Ba4AgP (P2/m)

This crystal was built from Ba4PtP (P2/m) by replacing Pt by Ag.

How was it computed?
We optimised the atoms and lattice with plane-wave r2SCAN in VASP, keeping the symmetry. We then ran the hybrid HSE06 (VASP) on the result. For comparison we relaxed it with PBEsol (VASP) and the machine-learned potential PET-OMat-S.

Computing times, on virtual CPUs of a shared Intel Xeon server
Method | k-points | One run
r2SCAN (VASP) | 5×8×5 | not given
r2SCAN (GPAW) | 5×8×5 | 4.4 min on 8 CPUs
PBEsol (VASP) | 5×8×5 | not given
HSE06 (VASP) | 4×8×4 | not given
PET-OMat-S | n/a | under 1 s on 1 CPU
One run is the wall time to compute the 6-atom cell from scratch, at fixed geometry with those k-points, plus any analysis of its bands, orbitals and charges, which differs between methods. HSE06 (VASP) takes its exact exchange from every second k-point along each axis.

The formation energy's elemental references include orthorhombic P. HSE06 tends to make a metal's bands too wide and its moments too large, so a GGA is often nearer to measurement. The density of states is a broadened average over interpolated bands, and can be 20% or more from the value at the Fermi level itself.

Where are the atoms?
data_Ba4AgP
_symmetry_space_group_name_H-M 'P2/m'
_symmetry_Int_Tables_number 10
_cell_length_a 7.915
_cell_length_b 4.693
_cell_length_c 8.264
_cell_angle_alpha 90
_cell_angle_beta 90.52
_cell_angle_gamma 90
loop_
_atom_site_label
_atom_site_fract_x
_atom_site_fract_y
_atom_site_fract_z
P1 0 0.5 0.5
Ba1 0.2209 0 0.3438
Ba2 0.7651 0.5 0.19
Ag1 0 0 0

What is known of its stability?
At 0 K, PET-OMat-S finds no imaginary vibration in a supercell of 48 atoms.

What does the calculation predict?
Formation energy (eV/atom): r2SCAN gives −0.544, PBEsol gives −0.427, PET-OMat-S gives −0.455
Volume per atom (Å³): r2SCAN gives 51.16, PBEsol gives 47.84, PET-OMat-S gives 51.48
Bulk modulus (GPa): PET-OMat-S gives 11
Density of states at E_F (states/eV per atom): r2SCAN gives 0.81, HSE06 gives 0.56, PBEsol gives 1.00

It has no band gap in r2SCAN, and the states at the Fermi level are mainly Ba d and Ag p. It has none in HSE06 either. Local-orbital LDA in the program SIESTA disagrees on the volume per atom, giving 43.42 Å³.